Tetragonal Sr4SbAsO from first principles

Sr4SbAsO was derived from Sr4PAsO (I4mm; itself made from Sr4As2O by substitution) by replacing P by Sb.

How was it computed?
VASP relaxed the cell in PBEsol, with PBE PAW potentials (O, As, Sr_sv, Sb), a 520 eV cutoff, Gaussian smearing of 0.02 eV. That geometry also served for the hybrid HSE06@PBE (GPAW). A copy was also relaxed with the machine-learned potential MACE-MPA-0.

Computing times, on virtual CPUs of a shared server
Method | k-points | One run
PBEsol (VASP) | 5×5×5 | not given
HSE06@PBE (GPAW) | 3×3×3 | 7.1 min on 4 CPUs
MACE-MPA-0 | n/a | under 1 s on 1 CPU
One run is the wall time to compute the 7-atom cell from scratch, at fixed geometry with those k-points, plus any analysis of its bands, orbitals and charges, which differs between methods.

Where are the atoms?
data_Sr4SbAsO
_symmetry_space_group_name_H-M 'I4mm'
_symmetry_Int_Tables_number 107
_cell_length_a 4.854
_cell_length_b 4.854
_cell_length_c 17.003
_cell_angle_alpha 90
_cell_angle_beta 90
_cell_angle_gamma 90
loop_
_atom_site_label
_atom_site_fract_x
_atom_site_fract_y
_atom_site_fract_z
O1 0 0 0.5194
Sb1 0 0 0.8609
As1 0 0 0.1327
Sr1 0 0 0.3142
Sr2 0 0 0.6649
Sr3 0 0.5 0.0039

What does the calculation predict?
Property | Method and value
Band gap (eV) | PBEsol gives 1.04, HSE06@PBE gives 1.84
Formation energy (eV/atom) | PBEsol gives −1.636, MACE-MPA-0 gives −1.637
Volume per atom (Å³) | PBEsol gives 28.61, MACE-MPA-0 gives 29.63
Bulk modulus (GPa) | MACE-MPA-0 gives 41
Harmonic-mean electron mass (m_e) | PBEsol gives 0.219

In PBEsol the gap is nearly direct; the valence edge is mainly Sb p and As p; the conduction edge is mainly Sr d.

What is known of its stability?
At 0 K, MACE-MPA-0 finds no imaginary vibration in a supercell of 28 atoms.